Relaxed structures from a DFT study of interstitial Si in GaP (F-43m)

They can include metastable forms and reference structures, such as a clean host or a free molecule. Learned potentials proposed many of the starting structures, and made any amorphous part.

A periodic cell (Ga27P27Si, charge +2), relaxed in r2SCAN:
55
Lattice="-8.178 0 8.178 0 8.178 8.178 -8.178 8.178 0" pbc="T T T"
Ga -2.783 5.476 2.788
Ga -5.405 8.105 2.775
Ga -8.185 10.899 2.872
P -4.088 4.055 4.092
P -6.833 6.796 4.096
P -9.564 9.509 4.119
Ga -5.391 5.474 5.4
Ga -2.767 8.101 5.414
Ga -8.169 8.177 5.463
Ga -10.893 10.903 5.467
Ga -5.465 10.884 5.463
Ga -8.192 13.614 5.468
P -6.824 4.052 6.827
P -9.567 6.827 6.791
P -4.092 6.796 6.834
P -12.24 9.507 6.795
P -6.819 9.532 6.821
P -9.536 12.251 6.824
Si -8.174 2.719 8.179
Ga -8.182 5.577 8.178
Ga -10.895 8.176 8.189
Ga -5.463 8.177 8.169
Ga -13.484 10.898 8.176
Ga -8.18 10.891 8.179
Ga -2.867 10.891 8.173
Ga -10.891 13.614 8.167
Ga -5.467 13.614 8.19
Ga -8.175 16.216 8.189
P -9.535 4.053 9.535
P -12.264 6.796 9.525
P -14.991 9.529 9.546
P -9.539 9.533 9.538
P -6.823 12.251 9.536
P -6.795 6.83 9.562
P -4.119 9.511 9.562
P -12.241 12.285 9.565
P -9.564 14.965 9.565
Ga -8.191 8.177 10.894
Ga -10.895 10.884 10.893
Ga -5.465 10.905 10.892
Ga -13.629 13.631 10.909
Ga -8.168 13.614 10.892
Ga -10.913 16.351 10.909
P -6.797 9.51 12.238
P -9.565 12.284 12.241
P -9.524 6.796 12.267
P -12.265 9.551 12.271
P -14.973 12.284 12.296
P -12.272 14.991 12.267
Ga -8.183 10.893 13.489
Ga -5.453 8.172 13.626
Ga -10.916 13.631 13.621
P -9.537 9.525 14.997
P -12.295 12.284 14.971
P -14.975 14.966 14.976

A periodic cell (Ga27P27Si, charge +4), relaxed in r2SCAN:
55
Lattice="-8.178 0 8.178 0 8.178 8.178 -8.178 8.178 0" pbc="T T T"
Ga -5.52 2.81 2.835
Ga -8.067 5.366 2.822
Ga -10.854 8.262 2.891
P -4.016 4.079 4.1
P -6.772 6.841 4.092
P -9.432 9.58 4.121
Ga -8.093 2.796 5.398
Ga -5.511 5.35 5.377
Ga -10.854 5.487 5.469
Ga -13.56 8.223 5.462
Ga -8.141 8.165 5.477
Ga -10.85 10.887 5.465
P -9.489 6.816 6.82
P -4.058 6.785 6.771
P -12.185 9.529 6.821
P -6.786 9.584 6.769
P -9.438 12.232 6.769
P -6.791 4.068 6.851
Ga -13.55 10.885 8.139
Ga -10.841 13.466 8.104
Ga -10.878 2.901 8.245
Ga -13.557 5.46 8.219
Ga -8.14 5.479 8.176
Si -16.166 8.158 8.18
Ga -10.837 8.168 8.181
Ga -5.593 8.2 8.165
Ga -2.812 8.166 8.218
Ga -8.144 10.88 8.184
P -12.192 6.808 9.543
P -14.939 9.515 9.52
P -9.491 9.532 9.532
P -12.219 12.256 9.544
P -6.785 12.265 9.519
P -9.409 15.035 9.476
P -9.446 4.117 9.577
P -6.774 6.796 9.559
P -4.083 9.59 9.573
Ga -10.858 5.452 10.897
Ga -13.549 8.14 10.892
Ga -8.142 8.182 10.876
Ga -16.285 10.922 10.91
Ga -10.845 10.886 10.87
Ga -13.555 13.646 10.89
P -9.455 6.778 12.226
P -12.233 9.568 12.241
P -6.806 9.514 12.29
P -14.902 12.286 12.251
P -9.546 12.26 12.276
P -12.224 14.995 12.276
Ga -10.865 8.12 13.456
Ga -13.574 10.923 13.614
Ga -16.29 13.63 13.607
P -12.237 12.293 14.968
P -14.926 15.005 15.009
P -9.46 9.429 15.082

A periodic cell (Ga27P27Si), relaxed in r2SCAN:
55
Lattice="-8.178 0 8.178 0 8.178 8.178 -8.178 8.178 0" pbc="T T T"
Ga -2.739 2.737 0.013
Ga -2.753 0.032 2.737
Ga -5.479 2.747 2.743
Ga -2.735 5.455 2.749
Ga 0 2.803 2.803
Ga -5.55 8.139 2.928
P -4.119 4.107 4.112
P -6.929 6.754 4.133
P -9.57 9.589 4.098
Ga -8.214 8.206 5.448
Ga -2.713 2.782 5.464
Ga -5.489 5.472 5.459
Ga -0.008 5.491 5.494
Ga -2.757 8.187 5.468
Ga -5.477 10.929 5.488
P -6.914 4.128 6.749
P -9.515 6.754 6.747
P -4.136 6.827 6.82
P -12.266 9.486 6.804
P -6.85 9.552 6.821
P -9.556 12.302 6.847
Ga -10.743 8.102 8.143
Ga -5.559 3.006 8.204
Ga -8.202 5.462 8.195
Ga -2.764 5.492 8.185
Ga -5.482 8.202 8.188
Ga -0.087 8.159 8.176
Ga -8.193 10.923 8.188
Ga -5.484 13.636 8.184
P -13.073 8.963 8.842
P -12.289 6.802 9.54
P -6.843 6.829 9.546
P -9.533 9.536 9.535
P -9.611 14.997 9.549
P -9.554 4.098 9.563
Si -15.118 9.487 9.556
P -4.118 9.563 9.553
P -6.843 12.277 9.554
P -12.292 12.362 9.568
Ga -11.041 10.813 10.826
Ga -5.478 5.511 10.942
Ga -8.197 8.185 10.924
Ga -8.272 13.601 10.885
P -9.635 12.204 12.209
P -9.563 6.829 12.289
P -12.32 9.528 12.332
P -6.835 9.547 12.276
P -14.998 12.324 12.322
P -12.28 15.021 12.282
Ga -5.485 8.174 13.633
Ga -8.261 10.877 13.598
Ga -10.94 13.595 13.594
P -9.592 9.535 14.994
P -12.283 12.278 15.015
P -15.022 15.015 15.021

A periodic cell (Ga27P27Si, charge -2), relaxed in r2SCAN:
55
Lattice="-8.178 0 8.178 0 8.178 8.178 -8.178 8.178 0" pbc="T T T"
Ga -2.74 2.736 0.017
Ga -5.484 5.46 0.045
Ga -5.46 2.735 2.749
Ga -2.759 5.434 2.746
Ga -5.513 8.062 2.891
P -9.38 9.525 3.927
P -4.069 4.067 4.113
P -6.845 6.66 4.204
Ga -10.69 10.876 5.25
Ga -8.21 8.137 5.438
Ga -5.454 0.093 5.532
Ga -5.469 5.378 5.502
Ga -10.918 5.492 5.475
Ga -2.739 8.193 5.468
Ga -5.473 10.915 5.467
P -12.066 9.669 6.557
P -6.89 4.122 6.848
P -4.104 6.791 6.817
P -6.85 9.528 6.806
P -9.541 12.27 6.781
P -9.632 6.9 6.856
Ga -5.226 2.966 7.912
Ga -8.244 5.539 8.162
Ga -5.462 8.189 8.17
Ga -8.217 10.903 8.169
Ga -10.939 13.582 8.175
Ga -11.154 8.315 8.256
Ga -8.291 16.301 8.266
P -13.744 9.121 8.54
P -9.571 4.153 9.534
P -6.853 6.865 9.547
P -9.599 9.561 9.541
P -9.637 14.873 9.544
P -12.294 6.754 9.639
P -4.097 9.534 9.561
P -6.852 12.242 9.559
P -12.297 12.319 9.562
Si -15.388 9.239 9.994
Ga -8.091 2.952 10.853
Ga -5.453 5.537 10.913
Ga -8.244 8.205 10.925
Ga -10.986 10.888 10.904
Ga -8.231 13.588 10.938
Ga -10.885 16.336 10.903
P -9.561 6.8 12.302
P -12.314 9.517 12.303
P -6.849 9.553 12.284
P -9.609 12.233 12.3
P -14.965 12.367 12.315
P -12.286 15.042 12.297
Ga -8.212 10.894 13.668
Ga -16.316 13.68 13.707
P -9.562 9.523 15.034
P -12.288 12.287 15.014
P -15.004 15.044 15.052

A periodic cell (Ga27P27Si, charge -1, atomic moments summing to 0.5 μB), relaxed in r2SCAN:
55
Lattice="-8.178 0 8.178 0 8.178 8.178 -8.178 8.178 0" pbc="T T T"
Ga -2.741 2.732 0.009
Ga -5.463 5.471 0.022
Ga -2.75 0.023 2.745
Ga -2.748 5.405 2.742
Ga -5.483 2.737 2.751
Ga -0.028 2.759 2.785
Ga -5.481 8.132 2.759
P -4.118 4.085 4.128
P -6.859 6.778 4.119
P -9.588 9.578 4.122
Ga -8.207 8.182 5.437
Ga -2.771 8.191 5.43
Ga -2.718 2.767 5.474
Ga -5.489 5.452 5.472
Ga -5.479 10.919 5.453
Ga -8.186 13.663 5.499
P -12.102 9.327 6.621
P -6.872 4.104 6.796
P -9.507 6.752 6.776
P -4.132 6.832 6.814
P -6.853 9.556 6.812
P -9.571 12.303 6.851
Ga -8.206 5.441 8.179
Ga -2.77 5.5 8.191
Ga -10.81 8.06 8.176
Ga -5.488 8.204 8.184
Ga -0.082 8.165 8.181
Ga -8.202 10.92 8.19
P -13.112 9.305 8.519
Ga -5.831 3.201 8.617
P -6.849 6.825 9.54
P -9.561 9.532 9.523
P -9.555 4.082 9.562
P -12.242 6.76 9.579
Si -15.148 9.45 9.623
P -4.119 9.556 9.555
P -6.84 12.278 9.558
P -12.272 12.434 9.645
P -9.6 14.988 9.557
Ga -11.001 10.86 10.85
Ga -8.221 8.177 10.908
Ga -8.237 13.619 10.92
Ga -5.49 5.532 10.975
P -9.574 6.804 12.279
P -12.321 9.527 12.271
P -6.844 9.526 12.273
P -9.591 12.211 12.251
P -15.025 12.309 12.306
P -12.272 14.998 12.273
Ga -5.476 8.132 13.59
Ga -8.225 10.867 13.641
Ga -10.925 13.602 13.614
P -9.6 9.516 14.986
P -12.29 12.269 15.005
P -15.011 15.016 15.02

A periodic cell (Ga27P27Si, charge +1, atomic moments summing to 0.5 μB), relaxed in r2SCAN:
55
Lattice="-8.178 0 8.178 0 8.178 8.178 -8.178 8.178 0" pbc="T T T"
Ga -5.458 8.134 2.718
Ga -2.79 5.486 2.799
Ga -8.177 10.888 2.849
P -4.085 4.05 4.095
P -6.824 6.794 4.092
P -9.56 9.505 4.122
Ga -5.38 5.485 5.393
Ga -2.741 8.113 5.444
Ga -5.447 10.869 5.448
Ga -8.165 8.166 5.461
Ga -10.89 10.888 5.47
Ga -8.181 13.609 5.464
P -6.804 4.07 6.803
P -9.565 6.83 6.795
P -4.088 6.791 6.835
P -12.237 9.504 6.801
P -6.815 9.528 6.818
P -9.535 12.248 6.824
Si -8.204 2.854 8.157
Ga -8.182 5.573 8.178
Ga -10.897 8.167 8.193
Ga -5.461 8.17 8.171
Ga -13.513 10.89 8.18
Ga -8.177 10.888 8.182
Ga -2.85 10.895 8.176
Ga -10.895 13.608 8.178
Ga -5.459 13.613 8.187
Ga -8.185 16.244 8.174
P -12.265 6.793 9.533
P -9.54 9.528 9.544
P -15.023 9.559 9.515
P -6.818 12.251 9.54
P -9.553 4.069 9.559
P -6.793 6.829 9.565
P -4.117 9.506 9.562
P -12.244 12.272 9.567
P -9.554 14.963 9.556
Ga -8.188 8.17 10.899
Ga -10.912 10.869 10.911
Ga -5.464 10.891 10.894
Ga -13.628 13.618 10.909
Ga -8.171 13.614 10.899
Ga -10.907 16.342 10.911
P -6.796 9.507 12.242
P -9.567 12.276 12.241
P -9.525 6.792 12.273
P -12.269 9.507 12.268
P -14.969 12.272 12.294
P -12.268 14.98 12.269
Ga -8.185 10.895 13.507
Ga -10.908 13.619 13.628
Ga -13.626 16.343 13.629
P -9.53 9.548 15.005
P -12.294 12.275 14.97
P -14.979 14.963 14.983

A periodic cell (Ga27P27Si, charge +3, atomic moments summing to 0.6 μB), relaxed in r2SCAN:
55
Lattice="-8.178 0 8.178 0 8.178 8.178 -8.178 8.178 0" pbc="T T T"
Ga -5.486 2.783 2.812
Ga -8.069 5.388 2.784
Ga -10.855 8.231 2.871
P -4.021 4.077 4.093
P -6.768 6.832 4.094
P -9.451 9.572 4.118
Ga -8.071 2.77 5.401
Ga -5.476 5.365 5.389
Ga -10.843 5.472 5.464
Ga -13.564 8.219 5.46
Ga -8.138 8.168 5.47
Ga -10.854 10.897 5.463
P -6.777 4.08 6.831
P -9.488 6.815 6.819
P -4.079 6.778 6.778
P -12.192 9.534 6.821
P -6.787 9.572 6.783
P -9.455 12.242 6.788
Ga -13.561 10.896 8.139
Ga -10.857 13.488 8.133
Ga -10.865 2.867 8.219
Ga -13.565 5.457 8.217
Ga -8.137 5.467 8.169
Si -16.198 8.172 8.178
Ga -10.84 8.172 8.18
Ga -5.572 8.185 8.172
Ga -2.783 8.174 8.193
Ga -8.139 10.887 8.186
P -12.196 6.809 9.542
P -14.947 9.516 9.515
P -9.49 9.534 9.534
P -6.771 12.255 9.528
P -9.412 15.019 9.508
P -9.462 4.116 9.566
P -6.788 6.794 9.56
P -4.08 9.567 9.57
P -12.227 12.246 9.555
Ga -10.858 5.453 10.903
Ga -13.559 8.141 10.896
Ga -8.139 8.186 10.885
Ga -16.302 10.922 10.907
Ga -10.836 10.893 10.883
Ga -13.564 13.646 10.897
P -9.467 6.794 12.237
P -12.235 9.569 12.24
P -6.781 9.524 12.273
P -14.916 12.283 12.258
P -9.515 12.263 12.27
P -12.226 14.986 12.29
Ga -10.868 8.143 13.485
Ga -13.579 10.921 13.622
Ga -16.305 13.635 13.616
P -9.436 9.483 15.04
P -12.235 12.293 14.973
P -14.94 15.018 15.016

A periodic cell (Ga27P27Si, charge +1, atomic moments summing to 0.5 μB), relaxed in r2SCAN:
55
Lattice="-8.178 0 8.178 0 8.178 8.178 -8.178 8.178 0" pbc="T T T"
Ga -5.46 5.466 0.009
Ga -8.18 8.186 0.036
Ga -2.753 2.751 0.054
Ga -2.739 0.013 2.731
Ga -0.01 2.743 2.735
Ga -5.422 2.753 2.718
Ga -8.176 5.507 2.714
Ga -2.761 5.459 2.714
Ga -5.463 8.177 2.716
P -4.095 4.107 4.105
P -6.834 6.848 4.097
P -9.557 9.558 4.087
Ga -5.56 5.389 5.426
Ga -2.735 2.74 5.456
Ga -10.933 5.505 5.471
Ga -13.614 8.183 5.466
Ga -8.201 8.207 5.453
Ga -5.458 10.951 5.499
Ga -2.849 8.077 5.732
P -6.968 3.984 6.683
P -9.556 6.847 6.819
P -12.274 9.563 6.823
P -6.836 9.57 6.814
P -9.555 12.281 6.825
P -4.24 6.715 6.878
Ga -5.555 2.726 8.091
Ga -8.225 5.391 8.092
Ga -2.73 5.471 8.175
Ga -10.934 8.183 8.187
Ga -5.48 8.218 8.176
Ga -8.155 10.948 8.193
P -6.776 6.716 9.414
P -12.406 12.342 9.425
P -12.282 6.827 9.543
P -4.104 9.54 9.548
P -9.567 15.005 9.539
P -9.546 4.108 9.557
P -9.564 9.524 9.582
P -14.999 9.564 9.554
P -6.81 12.294 9.564
Ga -7.93 8.072 10.803
Ga -11.031 11.196 10.799
Ga -5.475 5.475 10.921
Si -9.962 9.146 11.874
P -9.581 6.852 12.248
P -6.745 9.521 12.225
P -9.585 12.369 12.24
P -12.247 9.523 12.263
P -15 12.284 12.276
P -12.285 15.003 12.259
Ga -8.381 10.727 13.445
Ga -16.34 13.656 13.666
P -12.258 12.293 15.019
P -14.99 15.025 15.016
P -9.599 9.523 15.084

A periodic cell (Ga27P27Si, charge +1, atomic moments summing to 0.4 μB), relaxed in r2SCAN:
55
Lattice="-8.178 0 8.178 0 8.178 8.178 -8.178 8.178 0" pbc="T T T"
Ga -5.451 5.435 0.018
Ga -8.171 8.159 0.034
Ga -5.453 2.721 2.742
Ga -2.858 5.443 2.748
Ga -8.169 10.8 2.749
Ga -8.168 5.437 2.751
Ga -10.885 8.159 2.752
Ga -5.447 8.164 2.763
P -4.111 4.055 4.14
P -6.809 6.799 4.114
P -9.539 9.508 4.128
Ga -8.181 2.725 5.468
Ga -5.454 5.446 5.473
Ga -13.619 8.169 5.471
Ga -8.157 8.167 5.476
Ga -10.892 10.885 5.48
Ga -5.462 10.891 5.455
Ga -2.787 8.222 5.558
Ga -8.173 13.618 5.57
P -6.788 4.058 6.818
P -9.556 6.824 6.813
P -12.263 9.529 6.835
P -6.804 9.531 6.836
P -4.076 6.789 6.851
P -9.547 12.236 6.86
Ga -8.179 5.449 8.072
Ga -5.374 8.215 8.146
Ga -10.903 8.167 8.195
Ga -2.767 10.838 8.165
Ga -13.615 10.888 8.205
Ga -8.161 10.892 8.2
Ga -10.88 13.617 8.215
P -12.283 6.823 9.547
P -6.781 6.807 9.549
P -9.565 9.557 9.539
P -9.54 4.057 9.561
P -14.969 9.509 9.557
P -4.077 9.521 9.582
P -12.237 12.241 9.553
P -6.808 12.254 9.563
P -9.527 14.977 9.572
Si -8.331 5.645 10.792
Ga -8.192 8.305 10.913
Ga -10.899 10.895 10.939
Ga -13.536 13.612 10.926
P -9.562 6.811 12.329
P -12.263 9.527 12.294
P -6.797 9.553 12.305
P -15.024 12.279 12.267
P -9.538 12.258 12.29
P -12.246 14.993 12.299
Ga -10.907 13.61 13.651
P -9.52 9.527 15.028
P -12.27 12.256 15.013
P -14.971 15.002 15.029

A periodic cell (Ga27P27Si), relaxed in r2SCAN:
55
Lattice="-8.178 0 8.178 0 8.178 8.178 -8.178 8.178 0" pbc="T T T"
Ga -5.402 2.74 2.68
Ga -10.849 8.201 2.722
Ga -8.099 5.412 2.76
P -4.059 4.129 4.034
P -6.765 6.837 4.075
P -9.487 9.581 4.074
Ga -2.701 2.786 5.375
Ga -5.398 5.489 5.421
Ga -8.131 8.201 5.433
Ga -8.012 2.633 5.537
Ga -10.782 5.418 5.466
P -6.755 4.166 6.806
P -9.453 6.819 6.809
P -4.031 6.822 6.802
Si -12.14 9.502 6.822
P -6.762 9.556 6.793
P -9.502 12.276 6.78
P -14.197 8.915 7.464
Ga -10.871 2.744 8.164
Ga -5.321 2.97 8.184
Ga -13.568 5.448 8.165
Ga -8.122 5.482 8.165
Ga -0.158 8.114 8.224
Ga -10.804 8.158 8.181
Ga -5.401 8.191 8.153
Ga -8.14 10.914 8.15
Ga -10.853 13.635 8.155
P -9.5 4.115 9.509
P -12.211 6.819 9.514
P -6.745 6.82 9.528
P -14.949 9.496 9.532
P -9.465 9.54 9.533
P -4.034 9.541 9.524
P -6.769 12.269 9.511
P -12.14 12.313 9.61
P -9.541 14.921 9.615
Ga -8.158 2.771 10.89
Ga -10.874 5.477 10.863
Ga -13.565 8.172 10.888
Ga -8.126 8.182 10.871
Ga -10.792 10.886 10.934
Ga -13.572 13.65 10.895
P -9.498 6.83 12.233
P -6.749 9.53 12.189
P -12.219 9.55 12.25
P -14.943 12.285 12.245
P -12.127 14.926 12.221
P -9.409 12.202 12.326
Ga -5.317 8.163 13.397
Ga -8.15 5.464 13.596
Ga -10.864 8.182 13.6
Ga -13.581 10.921 13.604
P -9.533 9.533 14.995
P -12.213 12.272 14.97
P -14.937 14.991 15.011

A periodic cell (Ga27P27Si, charge -2), relaxed in r2SCAN:
55
Lattice="-8.178 0 8.178 0 8.178 8.178 -8.178 8.178 0" pbc="T T T"
Ga -2.746 5.444 2.733
Ga -8.214 10.851 2.722
Ga -5.511 8.097 2.755
P -4.138 4.055 4.039
P -6.94 6.644 3.974
P -9.582 9.462 4.055
Ga -2.766 2.696 5.386
Ga -5.537 5.394 5.408
Ga -8.2 8.068 5.376
Ga -2.789 8.078 5.507
Ga -8.192 13.569 5.492
Ga -5.553 10.846 5.567
P -12.347 9.534 6.725
P -6.892 4.021 6.797
P -4.143 6.673 6.842
P -9.579 6.786 6.788
P -6.853 9.399 6.818
P -9.549 12.187 6.759
Ga -7.831 11.142 7.933
Ga -10.867 8.299 8.028
Ga -5.504 2.681 8.164
Ga -8.228 5.416 8.166
Ga -13.395 5.658 8.154
Ga -5.488 8.063 8.206
Ga -2.77 10.844 8.183
Ga -10.92 13.47 8.195
Ga -8.207 16.269 8.18
P -6.487 12.461 9.37
P -9.582 4.043 9.541
P -4.123 9.448 9.536
P -15.031 9.475 9.54
P -9.581 14.879 9.514
P -6.867 6.73 9.58
P -12.136 6.955 9.561
P -12.328 12.169 9.581
Si -9.948 9.242 9.889
P -8.637 10.953 9.964
Ga -8.329 13.265 10.707
Ga -5.527 10.883 10.81
Ga -13.669 13.556 10.91
Ga -10.936 16.246 10.88
Ga -8.277 8.031 10.96
Ga -11.162 10.794 11.107
P -6.896 9.507 12.193
P -15.029 12.194 12.3
P -12.316 14.932 12.276
P -9.565 6.7 12.379
P -12.458 9.435 12.446
P -9.71 12.212 12.361
Ga -5.546 8.182 13.541
Ga -8.275 10.839 13.6
Ga -10.967 13.577 13.689
P -9.583 9.459 15.015
P -12.3 12.235 15.023
P -14.977 14.979 14.974

A periodic cell (Ga27P27Si, charge -2), relaxed in r2SCAN:
55
Lattice="-8.178 0 8.178 0 8.178 8.178 -8.178 8.178 0" pbc="T T T"
P -7.544 9.164 2.113
Ga -5.366 2.72 2.7
Ga -8.102 5.447 2.667
Ga -10.765 8.166 2.659
P -9.451 9.548 4.035
P -3.99 4.05 4.078
P -6.697 6.748 4.054
Ga -8.105 2.725 5.397
Ga -5.378 5.423 5.397
Ga -10.833 5.464 5.397
Ga -13.56 8.158 5.436
Ga -8.098 8.152 5.356
Ga -10.841 10.791 5.425
P -6.802 4.161 6.747
P -9.493 12.236 6.733
P -9.492 6.85 6.758
P -4.008 6.799 6.763
Si -12.223 9.523 6.779
P -6.755 9.529 6.751
Ga -5.239 3.016 7.964
Ga -10.826 2.733 8.139
Ga -13.568 5.446 8.136
Ga -8.127 5.531 8.104
Ga -16.216 8.215 8.099
Ga -10.895 8.17 8.145
Ga -5.368 8.188 8.116
Ga -8.132 10.9 8.118
Ga -10.802 13.614 8.134
P -14.055 9.192 8.664
P -9.452 14.956 9.434
P -9.491 4.167 9.461
P -12.19 6.752 9.536
P -6.753 6.853 9.499
P -9.485 9.52 9.489
P -3.996 9.53 9.499
P -6.744 12.228 9.493
P -12.177 12.343 9.523
Ga -13.576 8.194 10.837
Ga -10.85 10.899 10.835
Ga -8.196 2.972 10.948
Ga -10.872 5.428 10.866
Ga -5.354 5.523 10.86
Ga -8.132 8.209 10.88
P -9.482 6.792 12.221
P -12.216 9.547 12.206
P -6.739 9.523 12.231
P -14.883 12.341 12.234
P -9.478 12.262 12.206
P -12.175 15.022 12.213
Ga -10.835 8.181 13.575
Ga -13.572 10.906 13.576
Ga -16.294 13.607 13.599
P -12.195 12.265 14.943
P -14.95 14.919 14.909
P -9.46 9.549 14.956

A periodic cell (Ga64P64Si, charge +2), relaxed in r2SCAN:
129
Lattice="-10.904 0 10.904 0 10.904 10.904 -10.904 10.904 0" pbc="T T T"
Ga -8.178 5.454 2.726
Ga -5.453 8.18 2.733
Ga -2.786 5.505 2.787
Ga -8.126 10.846 2.777
Ga -10.908 13.633 2.885
P -4.099 4.083 4.098
P -6.817 6.816 4.087
P -9.555 9.536 4.096
P -12.294 12.247 4.128
Ga -5.452 0.004 5.452
Ga -5.452 5.464 5.452
Ga -0.009 5.465 5.476
Ga -13.63 8.181 5.451
Ga -8.171 8.18 5.451
Ga -2.734 8.18 5.452
Ga -10.899 10.901 5.474
Ga -5.452 10.899 5.452
Ga -13.641 13.641 5.477
Ga -8.173 13.627 5.473
P -6.806 4.083 6.805
P -9.55 6.823 6.809
P -4.087 6.816 6.817
P -12.274 9.544 6.815
P -6.816 9.544 6.816
P -14.992 12.262 6.816
P -9.541 12.269 6.822
P -12.266 14.995 6.822
Ga -8.116 5.506 8.119
Ga -2.778 10.843 8.127
Ga -2.726 5.454 8.178
Ga -16.358 8.181 8.178
Ga -10.897 8.203 8.168
Ga -5.452 8.18 8.17
Ga -13.624 10.913 8.184
Ga -8.179 10.906 8.178
Ga -16.331 13.641 8.167
Ga -10.905 13.632 8.184
Ga -5.474 13.626 8.171
Ga -8.186 16.351 8.185
Ga -10.911 19.062 8.171
P -9.544 4.078 9.546
P -6.809 6.824 9.549
P -12.292 6.854 9.516
P -14.993 9.544 9.534
P -9.542 9.549 9.541
P -17.68 12.247 9.514
P -12.264 12.272 9.544
P -6.822 12.269 9.541
P -14.986 14.995 9.541
P -9.545 14.991 9.544
P -12.267 17.714 9.541
P -4.097 9.535 9.553
Si -10.904 2.733 10.903
Ga -10.905 5.613 10.904
Ga -13.64 8.203 10.911
Ga -8.169 8.204 10.897
Ga -16.333 10.9 10.908
Ga -10.904 10.912 10.904
Ga -5.476 10.9 10.899
Ga -18.922 13.633 10.901
Ga -13.625 13.632 10.903
Ga -8.184 13.632 10.904
Ga -2.886 13.631 10.905
Ga -16.332 16.369 10.896
Ga -10.904 16.352 10.904
Ga -5.476 16.368 10.912
Ga -13.637 19.062 10.897
Ga -8.172 19.062 10.91
Ga -10.904 21.651 10.904
P -12.263 4.078 12.263
P -14.999 6.823 12.258
P -9.517 6.855 12.291
P -17.712 9.536 12.253
P -12.267 9.549 12.266
P -6.816 9.544 12.274
P -4.129 12.246 12.293
P -20.449 12.266 12.263
P -14.986 12.269 12.267
P -9.544 12.272 12.264
P -17.683 15.022 12.289
P -12.264 14.991 12.263
P -6.823 14.995 12.266
P -14.991 17.721 12.274
P -9.542 17.714 12.266
P -12.292 20.412 12.291
Ga -8.171 5.463 13.637
Ga -10.912 8.204 13.639
Ga -5.452 8.181 13.629
Ga -13.63 10.906 13.629
Ga -8.185 10.913 13.623
Ga -16.335 13.627 13.635
Ga -10.904 13.632 13.624
Ga -5.477 13.64 13.64
Ga -13.623 16.351 13.622
Ga -10.898 19.062 13.636
Ga -13.639 21.805 13.638
P -12.259 6.824 14.999
P -14.992 9.544 14.992
P -9.534 9.544 14.992
P -17.715 12.283 14.997
P -12.267 12.27 14.986
P -6.816 12.262 14.992
P -20.424 15.021 15.028
P -14.992 15.002 14.991
P -9.542 14.995 14.985
P -17.716 17.725 14.996
P -12.274 17.721 14.991
P -14.997 20.444 14.996
Ga -10.909 10.9 16.332
Ga -13.637 13.626 16.334
Ga -8.168 13.64 16.331
Ga -10.896 16.368 16.332
Ga -8.179 8.181 16.356
Ga -16.357 16.358 16.355
P -12.254 9.535 17.711
P -9.515 12.247 17.68
P -14.997 12.282 17.715
P -17.721 15.002 17.72
P -12.29 15.021 17.683
P -20.438 17.721 17.721
P -14.998 17.726 17.715
P -17.716 20.444 17.715
Ga -10.903 13.631 18.923
Ga -13.638 16.368 19.074
Ga -19.074 21.805 19.073
P -15.029 15.021 20.422
P -17.721 17.721 20.438
P -20.421 20.411 20.421
P -12.262 12.265 20.451
